Tetragonal IrNi3CuAl5 from first principles

The starting structure is that of NiAl (Pm-3m), with 1/5 of the Ni replaced by Ir and 1/5 of the Ni replaced by Cu in one ordered arrangement.

Structure relaxed by r2SCAN in the program VASP. Relaxed separately: the machine-learned potential SevenNet-0.

Computing times, on virtual CPUs of a shared Intel Xeon server
Method | k-points | One run
r2SCAN (VASP) | 12×12×3 | not given
r2SCAN (GPAW) | 12×12×3 | 3.4 min on 8 CPUs
revTPSS (VASP) | 12×12×3 | not given
SevenNet-0 | n/a | under 1 s on 1 CPU
One run is the wall time to compute the 10-atom cell from scratch, at fixed geometry with those k-points, plus any analysis of its bands, orbitals and charges, which differs between methods.

The properties listed below are for a state with no moment on Ni. The density of states is a broadened average over interpolated bands, and can be 20% or more from the value at the Fermi level itself.

The crystal is tetragonal (P4mm). Its primitive cell in extended XYZ format, in Å:
10
Lattice="2.9108 0 0 0 2.9108 0 0 0 14.5462" pbc="T T T"
Al 1.455 1.455 1.421
Al 1.455 1.455 4.532
Al 1.455 1.455 7.338
Al 1.455 1.455 10.144
Al 1.455 1.455 12.935
Ni 0 0 5.928
Ni 0 0 8.749
Ni 0 0 11.565
Cu 0 0 14.438
Ir 0 0 2.954

Property | r2SCAN | SevenNet-0
Formation energy (eV/atom) | −0.679 | −0.649
Volume per atom (Å³) | 12.32 | 12.76
Bulk modulus (GPa) | n/a | 158
Density of states at E_F (states/eV per atom) | 0.30 | n/a

It has no band gap in r2SCAN, and the states at the Fermi level are mainly Ni d.

At 0 K, SevenNet-0 finds a vibration that is very soft or unstable.